Relaxed structures: W2Si

Films of W2Si with (010) faces were cut to different thicknesses. Each has the bulk's composition, and bare surfaces. The in-plane lattice was held at the bulk's, and all atoms relaxed.

W2Si (Fddd), relaxed in r2SCAN:
{"group": "Fddd", "origin": 2, "cell": {"a": 4.861, "b": 8.452, "c": 16.829}, "sites": [["Si", "16g", 0.125, 0.125, 0.001], ["W", "16f", 0.125, 0.2962, 0.125], ["W", "16g", 0.125, 0.125, 0.5453]]}

W2Si (Fddd), relaxed in PBEsol:
{"group": "Fddd", "origin": 2, "cell": {"a": 4.849, "b": 8.429, "c": 16.795}, "sites": [["Si", "16g", 0.125, 0.125, 0.5011], ["W", "16f", 0.125, 0.2965, 0.625], ["W", "16g", 0.125, 0.125, 0.0454]]}

The (010) surface of W2Si (Fddd), 4.2 Å film, relaxed in r2SCAN:
12
Lattice="8.7584 -0.001 0 -1.3484 4.6702 0 0 0 16.4309" pbc="T T F"
Si 1.965 0.67 6.814
Si 5.445 3.999 6.814
W 4.379 -0.001 6.993
W 6.703 1.874 7.339
W 0.707 2.795 7.339
W 3.705 2.335 8.114
W 0 0 8.317
W 5.76 0.46 9.092
W 1.65 4.209 9.092
W -0.674 2.335 9.438
Si 1.74 1.665 9.617
Si 5.67 3.005 9.617

The (010) surface of W2Si (Fddd), 4.2 Å film, relaxed in PBEsol:
12
Lattice="8.7403 0 0 -1.3451 4.6587 0 0 0 16.4309" pbc="T T F"
Si 1.956 0.673 6.816
Si 5.44 3.986 6.816
W 4.37 0 6.993
W 6.694 1.868 7.344
W 0.701 2.791 7.344
W 3.698 2.329 8.108
W 0 0 8.323
W 5.744 0.461 9.087
W 1.651 4.197 9.087
W -0.673 2.329 9.438
Si 1.742 1.656 9.615
Si 5.653 3.002 9.615

The (010) surface of W2Si (Fddd), 6.3 Å film, relaxed in r2SCAN:
18
Lattice="8.7584 -0.001 0 -1.3484 4.6702 0 0 0 18.5382" pbc="T T F"
W 4.379 -0.001 6.839
Si 1.952 0.704 6.862
Si 5.458 3.965 6.862
W 6.802 1.814 7.358
W 0.608 2.855 7.358
W 3.705 2.335 7.925
W 0 0 8.444
W 5.735 0.391 9.269
Si 1.636 1.737 9.269
Si 5.774 2.932 9.269
W 1.675 4.278 9.269
W -0.674 2.335 10.094
W 3.705 2.335 10.613
W 1.361 0.244 11.181
W 6.049 4.426 11.181
W 4.379 -0.001 11.699
Si 6.057 1.89 11.676
Si 1.353 2.779 11.676

The (010) surface of W2Si (Fddd), 6.3 Å film, relaxed in PBEsol:
18
Lattice="8.7403 0 0 -1.3451 4.6587 0 0 0 18.5382" pbc="T T F"
W 4.37 0 6.86
Si 1.939 0.698 6.853
Si 5.456 3.961 6.853
W 6.799 1.815 7.361
W 0.596 2.844 7.361
W 3.698 2.329 7.924
W 0 0 8.453
W 5.714 0.388 9.269
Si 1.638 1.735 9.269
Si 5.758 2.924 9.269
W 1.681 4.271 9.269
W -0.673 2.329 10.085
W 3.698 2.329 10.614
W 1.348 0.241 11.177
W 6.047 4.418 11.177
W 4.37 0 11.678
Si 6.055 1.886 11.685
Si 1.341 2.772 11.685

The (010) surface of W2Si (Fddd), 8.4 Å film, relaxed in r2SCAN:
24
Lattice="8.7584 -0.001 0 -1.3484 4.6702 0 0 0 20.6455" pbc="T T F"
W 4.379 -0.001 6.804
Si 1.948 0.674 6.862
Si 5.462 3.995 6.862
W 6.783 1.82 7.357
W 0.627 2.85 7.357
W 3.705 2.335 7.885
W 0 0 8.454
W 5.68 0.373 9.249
W 1.73 4.296 9.249
Si 1.686 1.698 9.262
Si 5.724 2.971 9.262
W -0.674 2.335 9.948
W 3.705 2.335 10.698
W 1.301 0.374 11.396
Si 6.065 1.698 11.383
Si 1.345 2.971 11.383
W 6.109 4.295 11.396
W 4.379 -0.001 12.192
W -0.674 2.335 12.76
W 2.404 1.82 13.289
W 5.006 2.849 13.289
W 0 0 13.842
Si 6.327 0.674 13.784
Si 1.083 3.996 13.784

The (010) surface of W2Si (Fddd), 8.4 Å film, relaxed in PBEsol:
24
Lattice="8.7403 0 0 -1.3451 4.6587 0 0 0 20.6455" pbc="T T F"
W 4.37 0 6.834
Si 1.935 0.668 6.855
Si 5.46 3.991 6.855
W 6.785 1.824 7.363
W 0.61 2.834 7.363
W 3.698 2.329 7.889
W 0 0 8.465
W 5.666 0.373 9.257
Si 1.687 1.696 9.263
Si 5.708 2.963 9.263
W 1.729 4.286 9.257
W -0.673 2.329 9.943
W 3.698 2.329 10.703
W 1.296 0.373 11.388
Si 6.057 1.696 11.383
Si 1.338 2.963 11.383
W 6.099 4.286 11.388
W 4.37 0 12.18
W -0.673 2.329 12.757
W 2.415 1.824 13.282
W 4.98 2.834 13.282
W 0 0 13.812
Si 6.305 0.668 13.79
Si 1.09 3.991 13.79
